Relaxed structures: Hf2TiS3Se3

In Hf2TiS3Se3, every Hf atom was replaced by Zr, Mo or Sn. Each began in the structure of Hf2TiS3Se3, and the atoms and the lattice relaxed within its symmetry.

Hf2TiS3Se3 (P3m1), relaxed in rVV10 (our DFT code):
{"group": "P3m1", "cell": {"a": 3.668, "c": 17.938}, "sites": [["Hf", "1a", 0, 0, 0.6703], ["Hf", "1a", 0, 0, 0.9934], ["S", "1b", "1/3", "2/3", 0.4124], ["S", "1b", "1/3", "2/3", 0.7499], ["S", "1c", "2/3", "1/3", 0.9137], ["Se", "1b", "1/3", "2/3", 0.0862], ["Se", "1c", "2/3", "1/3", 0.2544], ["Se", "1c", "2/3", "1/3", 0.5775], ["Ti", "1a", 0, 0, 0.3421]]}

Hf2TiS3Se3 (P3m1), relaxed in r2SCAN+rVV10 (our DFT code):
{"group": "P3m1", "cell": {"a": 3.629, "c": 17.979}, "sites": [["Hf", "1a", 0, 0, 0.6698], ["Hf", "1a", 0, 0, 0.994], ["S", "1b", "1/3", "2/3", 0.4114], ["S", "1b", "1/3", "2/3", 0.7485], ["S", "1c", "2/3", "1/3", 0.9153], ["Se", "1b", "1/3", "2/3", 0.0847], ["Se", "1c", "2/3", "1/3", 0.2559], ["Se", "1c", "2/3", "1/3", 0.5791], ["Ti", "1a", 0, 0, 0.3412]]}

Hf2TiS3Se3 (P3m1), relaxed in optB88-vdW (CP2K):
{"group": "P3m1", "cell": {"a": 3.632, "c": 17.906}, "sites": [["Hf", "1a", 0, 0, 0.6719], ["Hf", "1a", 0, 0, 0.9911], ["S", "1b", "1/3", "2/3", 0.4133], ["S", "1b", "1/3", "2/3", 0.7509], ["S", "1c", "2/3", "1/3", 0.9121], ["Se", "1b", "1/3", "2/3", 0.0831], ["Se", "1c", "2/3", "1/3", 0.255], ["Se", "1c", "2/3", "1/3", 0.5799], ["Ti", "1a", 0, 0, 0.3427]]}

Zr2TiS3Se3 (P3m1), relaxed in rVV10 (our DFT code):
{"group": "P3m1", "cell": {"a": 3.689, "c": 17.881}, "sites": [["S", "1b", "1/3", "2/3", 0.4118], ["S", "1b", "1/3", "2/3", 0.7506], ["S", "1c", "2/3", "1/3", 0.9133], ["Se", "1b", "1/3", "2/3", 0.0878], ["Se", "1c", "2/3", "1/3", 0.2543], ["Se", "1c", "2/3", "1/3", 0.5762], ["Ti", "1a", 0, 0, 0.3419], ["Zr", "1a", 0, 0, 0.6704], ["Zr", "1a", 0, 0, 0.9937]]}

Zr2TiS3Se3 (P3m1), relaxed in r2SCAN+rVV10 (our DFT code):
{"group": "P3m1", "cell": {"a": 3.656, "c": 17.931}, "sites": [["S", "1b", "1/3", "2/3", 0.4106], ["S", "1b", "1/3", "2/3", 0.7492], ["S", "1c", "2/3", "1/3", 0.9149], ["Se", "1b", "1/3", "2/3", 0.0864], ["Se", "1c", "2/3", "1/3", 0.256], ["Se", "1c", "2/3", "1/3", 0.5778], ["Ti", "1a", 0, 0, 0.341], ["Zr", "1a", 0, 0, 0.6698], ["Zr", "1a", 0, 0, 0.9944]]}

Mo2TiS3Se3 (P3m1), unstable to distortion according to a learned potential, relaxed in rVV10 (our DFT code):
{"group": "P3m1", "cell": {"a": 3.381, "c": 18.263}, "sites": [["Mo", "1a", 0, 0, 0.6742], ["Mo", "1a", 0, 0, 0.9882], ["S", "1b", "1/3", "2/3", 0.4195], ["S", "1b", "1/3", "2/3", 0.7556], ["S", "1c", "2/3", "1/3", 0.9069], ["Se", "1b", "1/3", "2/3", 0.0826], ["Se", "1c", "2/3", "1/3", 0.2508], ["Se", "1c", "2/3", "1/3", 0.5799], ["Ti", "1a", 0, 0, 0.3422]]}

Mo2TiS3Se3 (P3m1), unstable to distortion according to a learned potential, relaxed in r2SCAN+rVV10 (our DFT code):
{"group": "P3m1", "cell": {"a": 3.338, "c": 18.22}, "sites": [["Mo", "1a", 0, 0, 0.6743], ["Mo", "1a", 0, 0, 0.9883], ["S", "1b", "1/3", "2/3", 0.4188], ["S", "1b", "1/3", "2/3", 0.7547], ["S", "1c", "2/3", "1/3", 0.9079], ["Se", "1b", "1/3", "2/3", 0.0808], ["Se", "1c", "2/3", "1/3", 0.2518], ["Se", "1c", "2/3", "1/3", 0.5818], ["Ti", "1a", 0, 0, 0.3417]]}

Sn2TiS3Se3 (P3m1), relaxed in rVV10 (our DFT code):
{"group": "P3m1", "cell": {"a": 3.737, "c": 17.88}, "sites": [["S", "1b", "1/3", "2/3", 0.41], ["S", "1b", "1/3", "2/3", 0.7531], ["S", "1c", "2/3", "1/3", 0.9114], ["Se", "1b", "1/3", "2/3", 0.0883], ["Se", "1c", "2/3", "1/3", 0.2547], ["Se", "1c", "2/3", "1/3", 0.5764], ["Sn", "1a", 0, 0, 0.6693], ["Sn", "1a", 0, 0, 0.9953], ["Ti", "1a", 0, 0, 0.3415]]}

Sn2TiS3Se3 (P3m1), relaxed in optB88-vdW (CP2K):
{"group": "P3m1", "cell": {"a": 3.735, "c": 17.939}, "sites": [["S", "1b", "1/3", "2/3", 0.4096], ["S", "1b", "1/3", "2/3", 0.7534], ["S", "1c", "2/3", "1/3", 0.9106], ["Se", "1b", "1/3", "2/3", 0.0864], ["Se", "1c", "2/3", "1/3", 0.2564], ["Se", "1c", "2/3", "1/3", 0.5776], ["Sn", "1a", 0, 0, 0.6698], ["Sn", "1a", 0, 0, 0.9942], ["Ti", "1a", 0, 0, 0.342]]}

Mo2TiS3Se3 (P3m1), held on the lattice of Hf2TiS3Se3, relaxed in rVV10 (our DFT code):
{"group": "P3m1", "cell": {"a": 3.669, "c": 17.93}, "sites": [["Mo", "1a", 0, 0, 0.677], ["Mo", "1a", 0, 0, 0.9874], ["S", "1b", "1/3", "2/3", 0.4126], ["S", "1b", "1/3", "2/3", 0.7511], ["S", "1c", "2/3", "1/3", 0.913], ["Se", "1b", "1/3", "2/3", 0.0768], ["Se", "1c", "2/3", "1/3", 0.2533], ["Se", "1c", "2/3", "1/3", 0.5874], ["Ti", "1a", 0, 0, 0.3414]]}

Mo2TiS3Se3 (P3m1), held on the lattice of Hf2TiS3Se3, relaxed in r2SCAN+rVV10 (our DFT code):
{"group": "P3m1", "cell": {"a": 3.631, "c": 17.973}, "sites": [["Mo", "1a", 0, 0, 0.6775], ["Mo", "1a", 0, 0, 0.9866], ["S", "1b", "1/3", "2/3", 0.4116], ["S", "1b", "1/3", "2/3", 0.7506], ["S", "1c", "2/3", "1/3", 0.9135], ["Se", "1b", "1/3", "2/3", 0.0736], ["Se", "1c", "2/3", "1/3", 0.2552], ["Se", "1c", "2/3", "1/3", 0.5904], ["Ti", "1a", 0, 0, 0.3409]]}
